Relaxed structures: YSc3Cu4

In YSc3Cu4, one Sc atom in 12 (site 3 of 3) was replaced by Zr, Nb or Ta. All runs used one cell of 32 atoms, in which the atoms and the lattice relaxed.

Zr substituting for Sc (site 3 of 3) in YSc3Cu4 (P4/mmm), 1 in 12, relaxed in r2SCAN:
{"group": "I4/mmm", "cell": {"a": 9.314, "c": 13.232}, "sites": [["Cu", "16n", 0, 0.2482, 0.3872], ["Cu", "16n", 0, 0.2497, 0.1147], ["Sc", "2a", 0, 0, 0], ["Sc", "4c", 0, 0.5, 0], ["Sc", "4d", 0, 0.5, 0.25], ["Sc", "4e", 0, 0, 0.2476], ["Sc", "8h", 0.248, 0.248, 0], ["Y", "8f", 0.25, 0.25, 0.25], ["Zr", "2b", 0, 0, 0.5]]}

Zr substituting for Sc (site 3 of 3) in YSc3Cu4 (P4/mmm), 1 in 12, relaxed in PBEsol:
{"group": "I4/mmm", "cell": {"a": 9.231, "c": 13.104}, "sites": [["Cu", "16n", 0, 0.2486, 0.3865], ["Cu", "16n", 0, 0.2496, 0.1153], ["Sc", "2a", 0, 0, 0], ["Sc", "4c", 0, 0.5, 0], ["Sc", "4d", 0, 0.5, 0.25], ["Sc", "4e", 0, 0, 0.2478], ["Sc", "8h", 0.2481, 0.2481, 0], ["Y", "8f", 0.25, 0.25, 0.25], ["Zr", "2b", 0, 0, 0.5]]}

Zr substituting for Sc (site 3 of 3) in YSc3Cu4 (P4/mmm), 1 in 12, relaxed in r2SCAN+SOC:
{"group": "I4/mmm", "cell": {"a": 9.313, "c": 13.228}, "sites": [["Cu", "16n", 0, 0.2481, 0.3871], ["Cu", "16n", 0, 0.2497, 0.1148], ["Sc", "2a", 0, 0, 0], ["Sc", "4c", 0, 0.5, 0], ["Sc", "4d", 0, 0.5, 0.25], ["Sc", "4e", 0, 0, 0.2476], ["Sc", "8h", 0.248, 0.248, 0], ["Y", "8f", 0.25, 0.25, 0.25], ["Zr", "2b", 0, 0, 0.5]]}

Zr substituting for Sc (site 3 of 3) in YSc3Cu4 (P4/mmm), 1 in 12, relaxed in HSE06:
{"group": "I4/mmm", "cell": {"a": 9.393, "c": 13.337}, "sites": [["Cu", "16n", 0, 0.2473, 0.3861], ["Cu", "16n", 0, 0.2492, 0.1156], ["Sc", "2a", 0, 0, 0], ["Sc", "4c", 0, 0.5, 0], ["Sc", "4d", 0, 0.5, 0.25], ["Sc", "4e", 0, 0, 0.2481], ["Sc", "8h", 0.2483, 0.2483, 0], ["Y", "8f", 0.25, 0.25, 0.25], ["Zr", "2b", 0, 0, 0.5]]}

Nb substituting for Sc (site 3 of 3) in YSc3Cu4 (P4/mmm), 1 in 12, relaxed in r2SCAN:
{"group": "I4/mmm", "cell": {"a": 9.291, "c": 13.182}, "sites": [["Cu", "16n", 0, 0.2383, 0.39], ["Cu", "16n", 0, 0.2475, 0.1144], ["Nb", "2b", 0, 0, 0.5], ["Sc", "2a", 0, 0, 0], ["Sc", "4c", 0, 0.5, 0], ["Sc", "4d", 0, 0.5, 0.25], ["Sc", "4e", 0, 0, 0.2486], ["Sc", "8h", 0.2483, 0.2483, 0], ["Y", "8f", 0.25, 0.25, 0.25]]}

Nb substituting for Sc (site 3 of 3) in YSc3Cu4 (P4/mmm), 1 in 12, relaxed in PBEsol:
{"group": "I4/mmm", "cell": {"a": 9.214, "c": 13.044}, "sites": [["Cu", "16n", 0, 0.2399, 0.3892], ["Cu", "16n", 0, 0.2478, 0.1152], ["Nb", "2b", 0, 0, 0.5], ["Sc", "2a", 0, 0, 0], ["Sc", "4c", 0, 0.5, 0], ["Sc", "4d", 0, 0.5, 0.25], ["Sc", "4e", 0, 0, 0.2492], ["Sc", "8h", 0.2484, 0.2484, 0], ["Y", "8f", 0.25, 0.25, 0.25]]}

Nb substituting for Sc (site 3 of 3) in YSc3Cu4 (P4/mmm), 1 in 12, relaxed in r2SCAN+SOC:
{"group": "I4/mmm", "cell": {"a": 9.293, "c": 13.174}, "sites": [["Cu", "16n", 0, 0.2381, 0.39], ["Cu", "16n", 0, 0.2474, 0.1145], ["Nb", "2b", 0, 0, 0.5], ["Sc", "2a", 0, 0, 0], ["Sc", "4c", 0, 0.5, 0], ["Sc", "4d", 0, 0.5, 0.25], ["Sc", "4e", 0, 0, 0.2485], ["Sc", "8h", 0.2482, 0.2482, 0], ["Y", "8f", 0.25, 0.25, 0.25]]}

Nb substituting for Sc (site 3 of 3) in YSc3Cu4 (P4/mmm), 1 in 12, relaxed in HSE06:
{"group": "I4/mmm", "cell": {"a": 9.365, "c": 13.287}, "sites": [["Cu", "16n", 0, 0.2378, 0.3887], ["Cu", "16n", 0, 0.2467, 0.115], ["Nb", "2b", 0, 0, 0.5], ["Sc", "2a", 0, 0, 0], ["Sc", "4c", 0, 0.5, 0], ["Sc", "4d", 0, 0.5, 0.25], ["Sc", "4e", 0, 0, 0.2493], ["Sc", "8h", 0.2491, 0.2491, 0], ["Y", "8f", 0.25, 0.25, 0.25]]}

Ta substituting for Sc (site 3 of 3) in YSc3Cu4 (P4/mmm), 1 in 12, relaxed in r2SCAN:
{"group": "I4/mmm", "cell": {"a": 9.287, "c": 13.192}, "sites": [["Cu", "16n", 0, 0.236, 0.3905], ["Cu", "16n", 0, 0.2474, 0.1144], ["Sc", "2a", 0, 0, 0], ["Sc", "4c", 0, 0.5, 0], ["Sc", "4d", 0, 0.5, 0.25], ["Sc", "4e", 0, 0, 0.249], ["Sc", "8h", 0.2486, 0.2486, 0], ["Ta", "2b", 0, 0, 0.5], ["Y", "8f", 0.25, 0.25, 0.25]]}

Ta substituting for Sc (site 3 of 3) in YSc3Cu4 (P4/mmm), 1 in 12, relaxed in PBEsol:
{"group": "I4/mmm", "cell": {"a": 9.208, "c": 13.061}, "sites": [["Cu", "16n", 0, 0.2376, 0.3897], ["Cu", "16n", 0, 0.2478, 0.1152], ["Sc", "2a", 0, 0, 0], ["Sc", "4c", 0, 0.5, 0], ["Sc", "4d", 0, 0.5, 0.25], ["Sc", "4e", 0, 0, 0.2492], ["Sc", "8h", 0.2485, 0.2485, 0], ["Ta", "2b", 0, 0, 0.5], ["Y", "8f", 0.25, 0.25, 0.25]]}

Ta substituting for Sc (site 3 of 3) in YSc3Cu4 (P4/mmm), 1 in 12, relaxed in r2SCAN+SOC:
{"group": "I4/mmm", "cell": {"a": 9.287, "c": 13.186}, "sites": [["Cu", "16n", 0, 0.2357, 0.3905], ["Cu", "16n", 0, 0.2474, 0.1144], ["Sc", "2a", 0, 0, 0], ["Sc", "4c", 0, 0.5, 0], ["Sc", "4d", 0, 0.5, 0.25], ["Sc", "4e", 0, 0, 0.2488], ["Sc", "8h", 0.2485, 0.2485, 0], ["Ta", "2b", 0, 0, 0.5], ["Y", "8f", 0.25, 0.25, 0.25]]}

Ta substituting for Sc (site 3 of 3) in YSc3Cu4 (P4/mmm), 1 in 12, relaxed in HSE06:
{"group": "I4/mmm", "cell": {"a": 9.364, "c": 13.291}, "sites": [["Cu", "16n", 0, 0.2359, 0.3893], ["Cu", "16n", 0, 0.2466, 0.115], ["Sc", "2a", 0, 0, 0], ["Sc", "4c", 0, 0.5, 0], ["Sc", "4d", 0, 0.5, 0.25], ["Sc", "4e", 0, 0, 0.2496], ["Sc", "8h", 0.2494, 0.2494, 0], ["Ta", "2b", 0, 0, 0.5], ["Y", "8f", 0.25, 0.25, 0.25]]}
